Computed properties of Hf4Nb2Al3C3 (C2/c)

The starting structure is a calculated one from the Open Quantum Materials Database.

r2SCAN: meta-GGA DFT (our DFT code), gave the structure
PET-OMAD-S: machine-learned potential, relaxed for itself
HSE06: hybrid DFT (our DFT code), relaxed for itself
HSEsol: hybrid DFT (our DFT code), relaxed for itself

Computing times, on virtual CPUs of a shared AMD EPYC server
Method | k-points | One run
r2SCAN (our DFT code) | 6×6×2 | 90 s on 2 CPUs
r2SCAN (VASP) | 6×6×2 | not given
r2SCAN+SOC (our DFT code) | 6×6×2 | 78 s on 8 CPUs
SCAN+rVV10 (VASP) | 6×6×2 | not given
HSE06 (our DFT code) | 6×6×2 | 61 s on 12 CPUs
HSEsol (our DFT code) | 6×6×2 | 1.7 min on 8 CPUs
PET-OMAD-S | n/a | under 1 s on 1 CPU
PBEsol+DMFT (w2dynamics) | 8×8×2 | not given
One run is the wall time to compute the 24-atom cell from scratch, at fixed geometry with those k-points, plus any analysis of its bands, orbitals and charges, which differs between methods. DMFT's k-points and times are for primitive cells, which can have fewer atoms, and one run covers its bands and all the iterations of its loop.

The formation energy's elemental references include diamond-cubic C. HSE06 tends to make a metal's bands too wide and its moments too large, so a GGA is often nearer to measurement. HSEsol tends to make a metal's bands too wide and its moments too large, so a GGA is often nearer to measurement. HSEsol is HSE06's screened hybrid on PBEsol in place of PBE. The density of states is a broadened average over interpolated bands, and can be 20% or more from the value at the Fermi level itself.

data_Hf4Nb2Al3C3
_symmetry_space_group_name_H-M 'C2/c'
_symmetry_Int_Tables_number 15
_cell_length_a 9.628
_cell_length_b 5.562
_cell_length_c 14.501
_cell_angle_alpha 90
_cell_angle_beta 102.78
_cell_angle_gamma 90
loop_
_atom_site_label
_atom_site_fract_x
_atom_site_fract_y
_atom_site_fract_z
C1 0.25 0.75 0
C2 0.083 0.251 0.0001
Al1 0 0.1119 0.25
Al2 0.3476 0.0689 0.2507
Nb1 0.057 0.4157 0.4177
Hf1 0.1139 0.0807 0.5914
Hf2 0.2817 0.4156 0.0914

Method | Formation energy (eV/atom) | Bulk modulus (GPa) | Density of states within 0.4 eV of E_F (states/eV per atom)
r2SCAN | −0.755 | n/a | 0.33
PET-OMAD-S | −0.696 | 138 | n/a
HSE06 | −0.767 | n/a | 0.28
HSEsol | n/a | n/a | 0.27

At 0 K, PBEsol in our DFT code finds no imaginary vibration at the zone centre.